Relaxed structures from a DFT study of Be on W's site in WS2 (P63/mmc)

They can include metastable forms and reference structures, such as a clean host or a free molecule. Learned potentials proposed many of the starting structures, and made any amorphous part.

A periodic cell (BeS36W17, charge -2), relaxed in r2SCAN+rVV10:
54
Lattice="9.5115 0 0 4.7557 8.2372 0 0 0 12.4942" pbc="T T T"
S 7.958 6.426 1.514
S 1.578 0.916 1.615
S 4.738 0.912 1.556
S 7.875 0.885 1.606
S 6.383 3.647 1.585
S 3.204 3.683 1.556
S 9.508 3.655 1.617
S 11.082 6.395 1.556
S 4.763 6.451 1.587
W 6.294 1.79 3.128
W 3.203 1.855 3.121
Be 10.117 2.184 3.098
W 4.777 4.588 3.124
W 11.132 4.591 3.122
W 7.919 4.659 3.123
W 6.41 7.271 3.122
W 9.493 7.311 3.124
W 12.622 7.299 3.128
S 1.571 0.917 4.619
S 9.507 3.646 4.619
S 4.732 0.91 4.693
S 7.864 0.876 4.66
S 6.383 3.649 4.664
S 3.201 3.681 4.689
S 4.765 6.45 4.663
S 7.957 6.425 4.731
S 11.079 6.389 4.692
S 3.169 1.831 7.808
S 6.343 1.828 7.805
S 9.511 1.831 7.807
S 4.757 4.578 7.811
S 7.928 4.575 7.809
S 11.096 4.575 7.808
S 6.341 7.324 7.809
S 9.513 7.325 7.811
S 12.681 7.326 7.805
W 1.591 0.921 9.37
W 4.762 0.924 9.37
W 7.931 0.92 9.37
W 3.175 3.665 9.37
W 6.349 3.662 9.37
W 9.518 3.665 9.371
W 4.76 6.415 9.37
W 7.931 6.411 9.37
W 11.106 6.411 9.37
S 3.169 1.83 10.933
S 6.344 1.827 10.935
S 9.511 1.83 10.933
S 4.758 4.577 10.929
S 7.928 4.574 10.931
S 11.097 4.575 10.932
S 6.341 7.324 10.932
S 9.514 7.322 10.93
S 12.681 7.325 10.935

A periodic cell (BeS36W17, charge -2, atomic moments summing to 1.7 μB), relaxed in r2SCAN+rVV10:
54
Lattice="9.5115 0 0 4.7557 8.2372 0 0 0 12.4942" pbc="T T T"
S 4.748 0.909 1.546
S 7.948 6.422 1.55
S 11.086 6.405 1.548
S 1.562 0.932 1.604
S 7.889 0.892 1.592
S 6.376 3.649 1.588
S 9.516 3.639 1.603
S 3.2 3.679 1.559
S 4.761 6.441 1.59
W 3.207 1.847 3.121
W 6.3 1.782 3.129
Be 10.11 2.181 3.098
W 4.769 4.581 3.124
W 7.945 4.619 3.122
W 11.129 4.597 3.121
W 6.386 7.313 3.123
W 9.51 7.321 3.124
W 12.621 7.309 3.129
S 1.552 0.935 4.628
S 9.513 3.626 4.629
S 4.739 0.908 4.703
S 7.874 0.883 4.68
S 3.197 3.677 4.685
S 6.377 3.653 4.662
S 4.764 6.44 4.662
S 7.947 6.42 4.696
S 11.082 6.398 4.701
S 3.17 1.831 7.809
S 6.344 1.828 7.805
S 9.511 1.831 7.807
S 4.758 4.578 7.811
S 7.928 4.575 7.809
S 11.096 4.575 7.809
S 6.34 7.324 7.809
S 9.512 7.323 7.811
S 12.681 7.326 7.805
W 1.591 0.921 9.37
W 4.763 0.923 9.371
W 7.931 0.92 9.37
W 3.176 3.666 9.37
W 6.348 3.662 9.37
W 9.518 3.665 9.371
W 4.76 6.415 9.371
W 7.931 6.411 9.37
W 11.106 6.412 9.37
S 3.17 1.831 10.932
S 6.345 1.827 10.936
S 9.511 1.83 10.933
S 4.759 4.577 10.93
S 7.927 4.574 10.931
S 11.097 4.575 10.931
S 6.341 7.324 10.932
S 9.513 7.322 10.93
S 12.681 7.326 10.935

A periodic cell (BeS36W17), relaxed in r2SCAN+rVV10:
54
Lattice="9.5115 0 0 4.7557 8.2372 0 0 0 12.4942" pbc="T T T"
S 7.758 0.813 1.337
S 4.694 0.909 1.6
S 6.329 3.69 1.589
S 4.774 6.371 1.583
S 7.944 6.42 1.561
S 11.057 6.358 1.6
S 1.574 0.861 1.664
S 3.08 3.611 1.705
S 9.459 3.681 1.671
Be 9.276 1.686 2.357
W 6.335 1.841 3.063
W 12.692 7.304 3.058
W 4.731 4.558 3.171
W 7.874 4.677 3.192
W 6.393 7.223 3.184
W 9.506 7.323 3.165
W 3.178 1.754 3.252
W 11.034 4.62 3.253
S 8.277 1.114 4.266
S 4.868 0.919 4.705
S 6.363 3.624 4.701
S 4.734 6.436 4.699
S 11.155 6.507 4.703
S 1.686 0.834 4.761
S 3.144 3.647 4.76
S 9.49 3.81 4.774
S 7.958 6.434 4.801
S 3.173 1.83 7.816
S 6.349 1.83 7.816
S 9.514 1.833 7.819
S 4.758 4.577 7.814
S 7.932 4.578 7.818
S 11.098 4.579 7.814
S 6.345 7.327 7.819
S 9.518 7.327 7.818
S 12.687 7.33 7.816
W 1.593 0.922 9.378
W 4.764 0.924 9.376
W 7.936 0.923 9.382
W 3.176 3.667 9.373
W 6.349 3.669 9.373
W 9.52 3.669 9.377
W 4.765 6.413 9.373
W 7.935 6.414 9.376
W 11.106 6.413 9.374
S 3.174 1.835 10.938
S 6.341 1.839 10.932
S 9.518 1.835 10.94
S 4.756 4.577 10.933
S 7.929 4.58 10.935
S 11.102 4.579 10.936
S 6.344 7.323 10.936
S 9.518 7.325 10.935
S 12.688 7.318 10.932

A periodic cell (BeS36W17, atomic moments summing to 1.7 μB), relaxed in r2SCAN+rVV10:
54
Lattice="9.5115 0 0 4.7557 8.2372 0 0 0 12.4942" pbc="T T T"
S 7.754 0.81 1.347
S 4.701 0.91 1.603
S 6.332 3.693 1.601
S 4.778 6.377 1.597
S 7.934 6.41 1.616
S 11.057 6.366 1.595
S 1.559 0.883 1.673
S 3.103 3.626 1.691
S 9.478 3.656 1.68
Be 9.257 1.676 2.398
W 6.335 1.836 3.079
W 12.679 7.303 3.074
W 3.177 1.779 3.242
W 4.735 4.56 3.177
W 7.912 4.623 3.208
W 11.055 4.615 3.242
W 6.37 7.279 3.2
W 9.521 7.329 3.172
S 8.255 1.099 4.306
S 4.857 0.921 4.713
S 6.352 3.629 4.707
S 4.732 6.428 4.703
S 11.149 6.499 4.72
S 1.666 0.851 4.759
S 3.153 3.655 4.762
S 9.498 3.779 4.767
S 7.952 6.429 4.767
S 3.174 1.829 7.809
S 6.348 1.829 7.812
S 9.513 1.831 7.813
S 4.759 4.578 7.809
S 7.933 4.577 7.808
S 11.097 4.578 7.808
S 6.345 7.327 7.809
S 9.517 7.326 7.811
S 12.686 7.329 7.811
W 1.595 0.923 9.369
W 4.765 0.924 9.368
W 7.937 0.924 9.374
W 3.179 3.668 9.364
W 6.351 3.669 9.364
W 9.521 3.669 9.368
W 4.767 6.415 9.365
W 7.935 6.415 9.365
W 11.107 6.414 9.366
S 3.173 1.835 10.927
S 6.342 1.838 10.926
S 9.517 1.835 10.93
S 4.758 4.578 10.923
S 7.929 4.58 10.925
S 11.101 4.579 10.925
S 6.346 7.324 10.926
S 9.515 7.324 10.925
S 12.687 7.319 10.925

A periodic cell (BeS36W17, charge +2), relaxed in r2SCAN+rVV10:
54
Lattice="9.5115 0 0 4.7557 8.2372 0 0 0 12.4942" pbc="T T T"
S 1.691 0.839 1.449
S 7.967 6.42 1.427
S 4.868 0.914 1.509
S 3.154 3.648 1.468
S 6.369 3.619 1.532
S 9.511 3.786 1.469
S 4.735 6.436 1.521
S 11.152 6.5 1.504
S 8.237 1.088 1.919
W 3.188 1.759 2.971
W 11.047 4.627 2.979
W 7.894 4.665 3.033
W 6.395 7.244 3.015
W 4.743 4.563 3.054
W 9.522 7.327 3.058
W 12.67 7.307 3.146
W 6.324 1.82 3.169
Be 9.249 1.715 3.888
S 1.565 0.872 4.549
S 3.088 3.614 4.524
S 4.687 0.902 4.637
S 6.335 3.689 4.635
S 9.46 3.692 4.577
S 4.774 6.385 4.627
S 7.936 6.429 4.643
S 11.057 6.361 4.637
S 7.746 0.808 4.891
S 3.176 1.833 7.835
S 6.341 1.834 7.84
S 9.516 1.832 7.83
S 4.758 4.576 7.838
S 7.929 4.578 7.833
S 11.1 4.576 7.833
S 6.343 7.32 7.834
S 9.514 7.324 7.835
S 12.689 7.317 7.84
W 1.594 0.922 9.389
W 4.765 0.923 9.394
W 7.937 0.923 9.386
W 3.179 3.668 9.393
W 6.352 3.669 9.393
W 9.52 3.668 9.389
W 4.767 6.414 9.397
W 7.934 6.412 9.392
W 11.107 6.413 9.391
S 3.169 1.829 10.943
S 6.349 1.831 10.945
S 9.513 1.833 10.939
S 4.759 4.578 10.945
S 7.93 4.578 10.943
S 11.097 4.579 10.942
S 6.346 7.327 10.943
S 9.514 7.322 10.94
S 12.683 7.329 10.943

A periodic cell (BeS36W17, charge -1, atomic moments summing to 0.8 μB), relaxed in r2SCAN+rVV10:
54
Lattice="9.5115 0 0 4.7557 8.2372 0 0 0 12.4942" pbc="T T T"
S 7.764 0.817 1.346
S 4.703 0.915 1.606
S 6.326 3.699 1.594
S 4.779 6.368 1.589
S 7.937 6.414 1.598
S 11.063 6.366 1.6
S 1.57 0.873 1.671
S 3.094 3.621 1.692
S 9.47 3.671 1.679
Be 9.277 1.687 2.383
W 6.339 1.85 3.074
W 12.696 7.301 3.069
W 3.171 1.77 3.24
W 4.729 4.557 3.175
W 7.889 4.637 3.197
W 11.042 4.614 3.241
W 6.37 7.252 3.191
W 9.513 7.324 3.168
S 8.278 1.112 4.273
S 4.86 0.924 4.704
S 6.348 3.63 4.706
S 4.731 6.425 4.703
S 11.153 6.499 4.708
S 1.678 0.829 4.759
S 3.144 3.648 4.759
S 9.485 3.796 4.767
S 7.953 6.428 4.769
S 3.173 1.83 7.811
S 6.348 1.83 7.815
S 9.513 1.832 7.817
S 4.758 4.578 7.812
S 7.932 4.578 7.812
S 11.096 4.579 7.81
S 6.345 7.327 7.813
S 9.518 7.327 7.814
S 12.685 7.329 7.815
W 1.595 0.923 9.374
W 4.765 0.924 9.373
W 7.936 0.924 9.38
W 3.177 3.667 9.37
W 6.35 3.669 9.37
W 9.52 3.669 9.373
W 4.766 6.414 9.37
W 7.935 6.414 9.37
W 11.107 6.413 9.372
S 3.173 1.834 10.933
S 6.341 1.837 10.932
S 9.517 1.835 10.937
S 4.757 4.577 10.929
S 7.929 4.58 10.931
S 11.101 4.578 10.932
S 6.345 7.324 10.932
S 9.516 7.324 10.931
S 12.687 7.319 10.932

A periodic cell (BeS36W17, charge -1, atomic moments summing to 2.5 μB), relaxed in r2SCAN+rVV10:
54
Lattice="9.5115 0 0 4.7557 8.2372 0 0 0 12.4942" pbc="T T T"
S 7.756 0.814 1.359
S 4.697 0.905 1.579
S 6.346 3.695 1.602
S 4.787 6.391 1.601
S 7.932 6.413 1.613
S 11.055 6.363 1.579
S 1.542 0.908 1.68
S 3.127 3.638 1.668
S 9.485 3.632 1.677
Be 9.243 1.675 2.438
W 6.309 1.82 3.075
W 12.658 7.296 3.073
W 3.195 1.795 3.222
W 4.744 4.566 3.168
W 7.923 4.619 3.2
W 11.078 4.614 3.223
W 6.374 7.295 3.199
W 9.519 7.328 3.164
S 8.22 1.083 4.33
S 4.841 0.914 4.725
S 6.357 3.629 4.696
S 3.166 3.66 4.746
S 4.734 6.431 4.696
S 11.139 6.486 4.723
S 1.65 0.874 4.756
S 9.508 3.748 4.76
S 7.958 6.429 4.756
S 3.174 1.831 7.81
S 6.348 1.831 7.814
S 9.514 1.832 7.813
S 4.76 4.58 7.81
S 7.933 4.578 7.809
S 11.098 4.578 7.809
S 6.345 7.327 7.81
S 9.516 7.326 7.814
S 12.686 7.329 7.813
W 1.595 0.923 9.371
W 4.765 0.924 9.372
W 7.937 0.924 9.378
W 3.179 3.668 9.369
W 6.351 3.67 9.369
W 9.521 3.669 9.371
W 4.766 6.415 9.37
W 7.935 6.414 9.369
W 11.107 6.413 9.371
S 3.173 1.834 10.931
S 6.343 1.837 10.931
S 9.518 1.834 10.934
S 4.759 4.579 10.929
S 7.93 4.579 10.93
S 11.101 4.578 10.93
S 6.346 7.325 10.931
S 9.515 7.323 10.929
S 12.687 7.321 10.931

A periodic cell (BeS36W17, charge +1, atomic moments summing to 0.9 μB), relaxed in r2SCAN+rVV10:
54
Lattice="9.5115 0 0 4.7557 8.2372 0 0 0 12.4942" pbc="T T T"
S 7.748 0.805 1.337
S 4.692 0.908 1.598
S 6.336 3.686 1.599
S 4.777 6.376 1.59
S 7.943 6.417 1.579
S 11.051 6.354 1.597
S 1.567 0.866 1.668
S 3.087 3.614 1.707
S 9.461 3.675 1.676
Be 9.262 1.681 2.363
W 6.33 1.827 3.072
W 12.677 7.303 3.059
W 4.739 4.56 3.175
W 7.89 4.67 3.206
W 6.392 7.242 3.193
W 9.514 7.328 3.171
W 3.182 1.76 3.255
W 11.043 4.62 3.257
S 8.258 1.103 4.287
S 4.865 0.918 4.718
S 6.368 3.623 4.704
S 4.734 6.439 4.699
S 11.153 6.505 4.714
S 1.681 0.848 4.764
S 3.15 3.653 4.763
S 9.496 3.803 4.78
S 7.957 6.439 4.801
S 3.174 1.829 7.813
S 6.348 1.829 7.813
S 9.515 1.832 7.816
S 4.759 4.578 7.811
S 7.933 4.578 7.813
S 11.097 4.578 7.812
S 6.346 7.326 7.814
S 9.516 7.326 7.815
S 12.687 7.329 7.812
W 1.594 0.923 9.372
W 4.764 0.924 9.37
W 7.937 0.923 9.375
W 3.178 3.667 9.367
W 6.35 3.669 9.365
W 9.52 3.669 9.37
W 4.766 6.414 9.367
W 7.935 6.414 9.369
W 11.106 6.414 9.368
S 3.173 1.834 10.93
S 6.342 1.839 10.925
S 9.517 1.835 10.932
S 4.758 4.578 10.925
S 7.928 4.58 10.928
S 11.102 4.58 10.928
S 6.345 7.324 10.929
S 9.516 7.324 10.928
S 12.687 7.319 10.923

A periodic cell (BeS36W17, charge -4), relaxed in r2SCAN+rVV10:
54
Lattice="9.5115 0 0 4.7557 8.2372 0 0 0 12.4942" pbc="T T T"
S 7.897 0.885 1.507
S 9.534 3.719 1.514
S 11.105 6.417 1.522
S 4.734 0.902 1.552
S 3.18 3.614 1.611
S 6.345 3.673 1.554
S 4.82 6.414 1.616
S 7.929 6.452 1.589
S 1.438 0.997 1.855
Be 9.155 2.041 2.797
W 6.308 1.817 3.091
W 4.77 4.56 3.141
W 7.945 4.592 3.093
W 11.124 4.629 3.112
W 9.547 7.314 3.139
W 12.663 7.252 3.112
W 3.24 1.786 3.213
W 6.403 7.287 3.225
S 8.08 0.949 4.505
S 9.554 3.525 4.519
S 4.851 0.891 4.737
S 6.391 3.648 4.661
S 3.172 3.664 4.699
S 8.008 6.348 4.709
S 4.762 6.391 4.702
S 11.123 6.409 4.72
S 1.731 0.827 4.83
S 3.176 1.824 7.809
S 6.349 1.819 7.809
S 9.519 1.83 7.815
S 4.765 4.573 7.811
S 7.929 4.568 7.817
S 11.101 4.572 7.814
S 6.346 7.314 7.813
S 9.519 7.318 7.814
S 12.684 7.326 7.811
W 1.6 0.911 9.374
W 4.768 0.917 9.38
W 7.935 0.92 9.383
W 6.349 3.646 9.382
W 3.183 3.661 9.38
W 9.52 3.667 9.385
W 4.762 6.41 9.382
W 7.936 6.406 9.382
W 11.109 6.406 9.382
S 3.174 1.824 10.948
S 9.522 1.827 10.947
S 4.765 4.572 10.948
S 7.925 4.57 10.948
S 11.106 4.572 10.946
S 6.345 7.32 10.947
S 9.521 7.319 10.949
S 12.687 7.324 10.949
S 6.347 1.818 10.959

A periodic cell (BeS36W17, charge -3, atomic moments summing to 0.8 μB), relaxed in r2SCAN+rVV10:
54
Lattice="9.5115 0 0 4.7557 8.2372 0 0 0 12.4942" pbc="T T T"
S 7.887 0.88 1.502
S 9.528 3.712 1.518
S 11.1 6.407 1.528
S 4.735 0.905 1.572
S 3.181 3.619 1.614
S 6.337 3.678 1.553
S 4.82 6.435 1.624
S 7.934 6.446 1.59
S 1.452 0.988 1.853
Be 9.151 2.03 2.798
W 6.319 1.832 3.093
W 4.77 4.57 3.144
W 7.932 4.582 3.095
W 11.125 4.618 3.117
W 9.548 7.305 3.141
W 12.653 7.258 3.11
W 3.229 1.8 3.218
W 6.424 7.295 3.235
S 8.073 0.945 4.507
S 9.55 3.521 4.52
S 4.851 0.892 4.725
S 3.174 3.669 4.706
S 6.383 3.65 4.67
S 8.018 6.335 4.714
S 4.765 6.41 4.701
S 11.12 6.401 4.717
S 1.749 0.816 4.838
S 3.176 1.826 7.81
S 6.35 1.824 7.814
S 9.517 1.828 7.812
S 4.762 4.573 7.815
S 7.934 4.568 7.816
S 11.099 4.571 7.813
S 6.347 7.318 7.811
S 9.519 7.32 7.816
S 12.686 7.322 7.814
W 1.598 0.915 9.373
W 4.767 0.919 9.378
W 7.938 0.917 9.38
W 3.179 3.66 9.379
W 6.352 3.658 9.379
W 9.523 3.661 9.382
W 4.766 6.409 9.378
W 7.936 6.407 9.377
W 11.109 6.405 9.38
S 3.172 1.823 10.943
S 6.348 1.824 10.945
S 9.52 1.824 10.943
S 4.76 4.572 10.94
S 7.93 4.572 10.942
S 11.103 4.57 10.943
S 6.347 7.322 10.94
S 9.518 7.317 10.941
S 12.688 7.32 10.944

A periodic cell (BeS36W17, charge +1, atomic moments summing to 0.8 μB), relaxed in r2SCAN+rVV10:
54
Lattice="9.5115 0 0 4.7557 8.2372 0 0 0 12.4942" pbc="T T T"
S 4.742 0.957 1.478
S 3.158 3.689 1.474
S 6.368 3.687 1.47
S 4.754 6.471 1.475
S 7.931 6.473 1.451
S 11.09 6.454 1.467
S 1.51 0.979 1.613
S 7.96 0.978 1.575
S 9.489 3.7 1.556
W 6.32 1.841 3.02
W 3.167 1.855 3.035
W 4.761 4.612 3.02
W 11.086 4.63 3.018
W 7.945 4.666 3.01
W 12.648 7.345 3.02
W 6.375 7.355 3.027
W 9.508 7.366 3.037
Be 9.513 1.838 4.332
S 4.755 0.956 4.593
S 3.17 3.709 4.568
S 6.367 3.693 4.558
S 11.089 6.444 4.59
S 4.75 6.453 4.568
S 7.938 6.456 4.607
S 1.695 0.873 4.717
S 7.806 0.877 4.706
S 9.497 3.833 4.682
S 3.188 1.83 7.81
S 6.348 1.829 7.81
S 9.523 1.827 7.803
S 4.768 4.572 7.812
S 7.933 4.574 7.808
S 11.112 4.573 7.806
S 6.351 7.313 7.809
S 9.522 7.32 7.808
S 12.696 7.314 7.808
W 1.603 0.916 9.362
W 4.771 0.918 9.371
W 7.941 0.917 9.362
W 3.187 3.662 9.372
W 6.359 3.662 9.372
W 9.527 3.664 9.361
W 4.772 6.41 9.373
W 7.941 6.408 9.369
W 11.113 6.408 9.367
S 3.175 1.824 10.926
S 6.357 1.824 10.927
S 9.523 1.828 10.915
S 4.766 4.574 10.927
S 7.942 4.573 10.925
S 11.102 4.574 10.922
S 6.354 7.327 10.926
S 9.522 7.318 10.922
S 12.689 7.325 10.923

A periodic cell (BeS36W17, charge -1, atomic moments summing to 0.8 μB), relaxed in r2SCAN+rVV10:
54
Lattice="9.5115 0 0 4.7557 8.2372 0 0 0 12.4942" pbc="T T T"
S 4.66 0.915 1.537
S 7.748 0.854 1.474
S 4.711 6.465 1.538
S 1.561 0.885 1.592
S 3.095 3.69 1.571
S 6.312 3.697 1.569
S 10.976 6.331 1.551
S 7.918 6.361 1.561
S 9.429 3.411 1.889
W 12.542 7.332 3.028
W 6.227 1.837 3.061
W 3.139 1.87 3.115
W 4.699 4.618 3.108
W 6.363 7.342 3.076
W 9.455 7.324 3.122
W 7.865 4.62 3.195
W 11.061 4.584 3.193
Be 9.549 2.075 3.765
S 7.9 0.974 4.546
S 4.692 6.514 4.597
S 1.554 0.932 4.665
S 4.712 0.935 4.671
S 3.159 3.692 4.7
S 6.264 3.666 4.671
S 7.875 6.469 4.706
S 11.061 6.466 4.688
S 9.446 3.823 4.863
S 3.172 1.83 7.835
S 6.342 1.829 7.834
S 9.511 1.827 7.833
S 4.757 4.579 7.836
S 7.922 4.578 7.839
S 11.101 4.577 7.836
S 6.34 7.322 7.837
S 9.512 7.322 7.836
S 12.683 7.324 7.835
W 1.59 0.919 9.396
W 4.76 0.921 9.397
W 7.93 0.919 9.398
W 3.175 3.664 9.397
W 6.345 3.664 9.398
W 9.516 3.663 9.391
W 4.76 6.413 9.398
W 7.93 6.41 9.398
W 11.103 6.41 9.397
S 3.168 1.83 10.958
S 6.341 1.829 10.958
S 9.512 1.831 10.957
S 4.756 4.576 10.957
S 7.93 4.572 10.958
S 11.094 4.573 10.956
S 6.343 7.324 10.959
S 9.513 7.321 10.957
S 12.68 7.323 10.959

A periodic cell (BeS36W17, charge -1, atomic moments summing to 0.9 μB), relaxed in r2SCAN+rVV10:
54
Lattice="9.5115 0 0 4.7557 8.2372 0 0 0 12.4942" pbc="T T T"
S 7.699 0.774 1.362
S 4.596 0.872 1.522
S 6.335 3.642 1.519
S 10.981 6.299 1.513
S 4.741 6.396 1.526
S 7.878 6.39 1.536
S 3.109 3.621 1.554
S 9.423 3.533 1.71
S 1.373 0.926 1.762
W 6.249 1.757 2.978
W 12.572 7.26 2.984
W 3.118 1.824 3.148
W 4.72 4.545 3.079
W 11.068 4.536 3.137
W 7.892 4.597 3.117
W 6.341 7.268 3.135
W 9.45 7.283 3.092
Be 9.822 1.977 3.563
S 7.996 0.942 4.394
S 4.761 0.89 4.633
S 6.325 3.582 4.596
S 4.677 6.412 4.603
S 11.075 6.416 4.638
S 3.17 3.661 4.683
S 9.458 3.71 4.736
S 7.918 6.39 4.692
S 1.622 0.821 4.768
S 3.164 1.827 7.798
S 6.335 1.824 7.798
S 9.501 1.826 7.797
S 4.75 4.574 7.799
S 7.917 4.572 7.798
S 11.089 4.574 7.797
S 6.331 7.318 7.799
S 9.505 7.32 7.8
S 12.673 7.321 7.798
W 1.582 0.918 9.355
W 4.754 0.919 9.36
W 7.923 0.916 9.362
W 3.167 3.662 9.357
W 6.339 3.661 9.358
W 9.509 3.662 9.355
W 4.752 6.41 9.359
W 7.923 6.408 9.358
W 11.096 6.408 9.359
S 3.159 1.827 10.917
S 6.332 1.826 10.921
S 9.504 1.828 10.918
S 4.748 4.572 10.916
S 7.92 4.572 10.917
S 11.087 4.57 10.916
S 6.333 7.322 10.917
S 9.504 7.318 10.918
S 12.673 7.318 10.921

A periodic cell (BeS36W17, charge -2), relaxed in r2SCAN+rVV10:
54
Lattice="9.5115 0 0 4.7557 8.2372 0 0 0 12.4942" pbc="T T T"
S 7.794 0.798 1.371
S 4.708 0.889 1.521
S 6.419 3.67 1.533
S 11.075 6.314 1.519
S 4.837 6.417 1.532
S 7.994 6.394 1.517
S 3.2 3.641 1.563
S 1.545 0.907 1.708
S 9.517 3.527 1.745
W 6.331 1.795 2.998
W 12.67 7.271 2.991
W 3.233 1.838 3.143
W 4.81 4.57 3.092
W 7.957 4.638 3.138
W 6.456 7.256 3.124
W 9.538 7.295 3.099
W 11.163 4.564 3.151
Be 9.905 2.026 3.49
S 8.108 0.978 4.366
S 4.848 0.905 4.648
S 6.406 3.606 4.62
S 4.776 6.445 4.609
S 11.169 6.435 4.65
S 1.69 0.852 4.721
S 3.251 3.666 4.691
S 9.544 3.732 4.746
S 8.007 6.421 4.717
S 3.17 1.83 7.807
S 6.341 1.827 7.808
S 9.507 1.829 7.806
S 4.755 4.578 7.809
S 7.925 4.575 7.806
S 11.096 4.577 7.806
S 6.337 7.323 7.807
S 9.512 7.325 7.81
S 12.679 7.326 7.807
W 1.588 0.92 9.366
W 4.76 0.923 9.372
W 7.93 0.919 9.374
W 3.173 3.665 9.368
W 6.346 3.664 9.368
W 9.516 3.665 9.366
W 4.758 6.414 9.368
W 7.929 6.412 9.367
W 11.104 6.41 9.37
S 3.164 1.829 10.932
S 6.341 1.828 10.935
S 9.511 1.83 10.932
S 4.754 4.576 10.927
S 7.926 4.575 10.927
S 11.094 4.572 10.93
S 6.34 7.325 10.929
S 9.511 7.32 10.929
S 12.68 7.322 10.936

A periodic cell (BeS36W17, charge -2), relaxed in r2SCAN+rVV10:
54
Lattice="9.5115 0 0 4.7557 8.2372 0 0 0 12.4942" pbc="T T T"
S 7.763 0.855 1.442
S 4.624 0.949 1.544
S 6.35 3.694 1.519
S 11.02 6.417 1.513
S 7.877 6.513 1.528
S 3.139 3.667 1.559
S 9.469 3.77 1.565
S 4.768 6.458 1.556
S 1.305 1.056 1.891
W 6.27 1.823 3.018
W 12.613 7.295 3.034
W 4.743 4.596 3.091
W 11.088 4.628 3.091
W 7.917 4.685 3.066
W 9.462 7.354 3.104
W 3.149 1.885 3.178
W 6.346 7.298 3.182
Be 9.794 1.825 3.676
S 7.975 0.957 4.483
S 6.373 3.656 4.59
S 9.489 3.712 4.625
S 4.777 0.952 4.664
S 3.166 3.727 4.678
S 4.699 6.429 4.653
S 7.948 6.421 4.707
S 11.076 6.455 4.65
S 1.679 0.852 4.843
S 3.159 1.827 7.816
S 6.331 1.822 7.817
S 9.496 1.825 7.816
S 4.744 4.571 7.818
S 7.915 4.569 7.817
S 11.081 4.571 7.816
S 6.327 7.313 7.818
S 9.5 7.318 7.819
S 12.667 7.318 7.817
W 1.577 0.915 9.373
W 4.749 0.917 9.379
W 7.918 0.914 9.382
W 3.161 3.66 9.378
W 6.335 3.658 9.379
W 9.504 3.66 9.379
W 4.746 6.407 9.378
W 7.918 6.405 9.379
W 11.091 6.404 9.381
S 3.154 1.824 10.938
S 6.329 1.822 10.944
S 9.5 1.824 10.941
S 4.743 4.569 10.938
S 7.915 4.57 10.94
S 11.083 4.568 10.941
S 6.327 7.319 10.937
S 9.5 7.316 10.94
S 12.669 7.318 10.945

A periodic cell (BeS36W17, charge -3, atomic moments summing to 0.8 μB), relaxed in r2SCAN+rVV10:
54
Lattice="9.5115 0 0 4.7557 8.2372 0 0 0 12.4942" pbc="T T T"
S 1.72 0.825 1.492
S 4.895 0.878 1.526
S 3.228 3.619 1.512
S 9.566 3.715 1.5
S 8.027 6.383 1.513
S 11.195 6.433 1.53
S 6.414 3.603 1.553
S 4.802 6.386 1.556
S 8.249 1.024 1.904
W 3.265 1.764 3.04
W 11.151 4.574 3.042
W 4.813 4.53 3.085
W 7.98 4.58 3.059
W 6.439 7.246 3.053
W 9.582 7.286 3.096
W 6.361 1.796 3.172
W 12.727 7.236 3.176
Be 9.311 1.65 3.705
S 1.595 0.883 4.539
S 3.203 3.603 4.601
S 9.554 3.578 4.56
S 7.995 6.374 4.643
S 4.767 0.871 4.684
S 6.411 3.658 4.656
S 11.127 6.324 4.683
S 4.859 6.352 4.656
S 7.854 0.792 4.861
S 3.177 1.829 7.805
S 6.351 1.832 7.806
S 9.522 1.834 7.806
S 4.764 4.577 7.809
S 7.939 4.578 7.811
S 11.104 4.574 7.809
S 6.35 7.323 7.809
S 9.521 7.323 7.809
S 12.692 7.32 7.806
W 1.6 0.92 9.373
W 4.767 0.923 9.37
W 7.943 0.918 9.366
W 3.184 3.661 9.372
W 6.356 3.666 9.371
W 9.527 3.667 9.376
W 4.769 6.413 9.373
W 7.939 6.413 9.375
W 11.114 6.41 9.372
S 3.178 1.826 10.941
S 6.353 1.828 10.933
S 9.52 1.829 10.937
S 4.766 4.576 10.937
S 7.936 4.576 10.937
S 11.106 4.575 10.939
S 6.35 7.325 10.94
S 9.523 7.325 10.936
S 12.692 7.327 10.937

A periodic cell (BeS36W17, charge -3, atomic moments summing to 0.8 μB), relaxed in r2SCAN+rVV10:
54
Lattice="9.5115 0 0 4.7557 8.2372 0 0 0 12.4942" pbc="T T T"
S 7.816 0.926 1.437
S 4.711 0.983 1.529
S 11.063 6.447 1.533
S 7.945 6.493 1.545
S 3.171 3.738 1.581
S 6.372 3.755 1.565
S 4.79 6.5 1.568
S 1.511 1.019 1.701
S 9.501 3.657 1.697
W 6.304 1.88 3.053
W 4.767 4.657 3.119
W 7.923 4.713 3.143
W 11.119 4.682 3.15
W 6.401 7.358 3.146
W 9.507 7.394 3.117
W 12.639 7.376 3.052
W 3.214 1.91 3.151
Be 10.055 2.222 3.296
S 8.04 1.058 4.438
S 6.367 3.712 4.647
S 4.746 6.52 4.647
S 1.629 0.974 4.708
S 4.805 0.993 4.686
S 3.2 3.757 4.7
S 9.516 3.772 4.707
S 7.966 6.5 4.724
S 11.12 6.526 4.681
S 3.168 1.821 7.81
S 6.342 1.815 7.808
S 9.507 1.823 7.809
S 4.754 4.569 7.813
S 7.924 4.565 7.809
S 11.095 4.568 7.809
S 6.335 7.314 7.811
S 9.512 7.314 7.814
S 12.676 7.317 7.81
W 1.588 0.911 9.371
W 4.761 0.913 9.377
W 7.928 0.911 9.378
W 6.344 3.65 9.373
W 3.172 3.656 9.375
W 9.515 3.657 9.373
W 4.755 6.406 9.375
W 7.926 6.402 9.372
W 11.102 6.401 9.378
S 3.164 1.819 10.939
S 6.342 1.816 10.947
S 9.51 1.822 10.939
S 4.755 4.567 10.936
S 7.922 4.566 10.934
S 11.094 4.564 10.941
S 6.338 7.316 10.937
S 9.508 7.312 10.938
S 12.679 7.318 10.946
